Relaxed structures: CdZn3S2Te2

Biaxial strain was applied to CdZn3S2Te2 in the (001) plane. Positive strain is tensile. Indices refer to the conventional cell of the ordered crystal (P-4m2). The atoms and the rest of the lattice relaxed, so that the only stress is the imposed one.

CdZn3S2Te2 (P-4m2), relaxed in PBE (Quantum ESPRESSO):
{"group": "P-4m2", "cell": {"a": 4.187, "c": 11.839}, "sites": [["Cd", "1d", 0, 0, 0.5], ["S", "2g", 0, 0.5, 0.1025], ["Te", "2g", 0, 0.5, 0.6578], ["Zn", "1a", 0, 0, 0], ["Zn", "2f", 0.5, 0.5, 0.2069]]}

CdZn3S2Te2 (P-4m2), -1.6% biaxial strain in the (001) plane, relaxed in PBE (Quantum ESPRESSO):
{"group": "P-4m2", "cell": {"a": 4.12, "c": 12.067}, "sites": [["Cd", "1d", 0, 0, 0.5], ["S", "2g", 0, 0.5, 0.1032], ["Te", "2g", 0, 0.5, 0.6573], ["Zn", "1a", 0, 0, 0], ["Zn", "2f", 0.5, 0.5, 0.2076]]}

CdZn3S2Te2 (P-4m2), -0.8% biaxial strain in the (001) plane, relaxed in PBE (Quantum ESPRESSO):
{"group": "P-4m2", "cell": {"a": 4.153, "c": 11.956}, "sites": [["Cd", "1d", 0, 0, 0.5], ["S", "2g", 0, 0.5, 0.1029], ["Te", "2g", 0, 0.5, 0.6575], ["Zn", "1a", 0, 0, 0], ["Zn", "2f", 0.5, 0.5, 0.2073]]}

CdZn3S2Te2 (P-4m2), +0.8% biaxial strain in the (001) plane, relaxed in PBE (Quantum ESPRESSO):
{"group": "P-4m2", "cell": {"a": 4.22, "c": 11.734}, "sites": [["Cd", "1d", 0, 0, 0.5], ["S", "2g", 0, 0.5, 0.1022], ["Te", "2g", 0, 0.5, 0.6581], ["Zn", "1a", 0, 0, 0], ["Zn", "2f", 0.5, 0.5, 0.2066]]}

CdZn3S2Te2 (P-4m2), +1.6% biaxial strain in the (001) plane, relaxed in PBE (Quantum ESPRESSO):
{"group": "P-4m2", "cell": {"a": 4.254, "c": 11.612}, "sites": [["Cd", "1d", 0, 0, 0.5], ["S", "2g", 0, 0.5, 0.1017], ["Te", "2g", 0, 0.5, 0.6585], ["Zn", "1a", 0, 0, 0], ["Zn", "2f", 0.5, 0.5, 0.2059]]}

CdZn3S2Te2 (P-4m2), +1.6% biaxial strain in the (001) plane, other dimensions held, relaxed in PBE (Quantum ESPRESSO):
{"group": "P-4m2", "cell": {"a": 4.254, "c": 11.84}, "sites": [["Cd", "1d", 0, 0, 0.5], ["S", "2g", 0, 0.5, 0.1024], ["Te", "2g", 0, 0.5, 0.6578], ["Zn", "1a", 0, 0, 0], ["Zn", "2f", 0.5, 0.5, 0.2071]]}
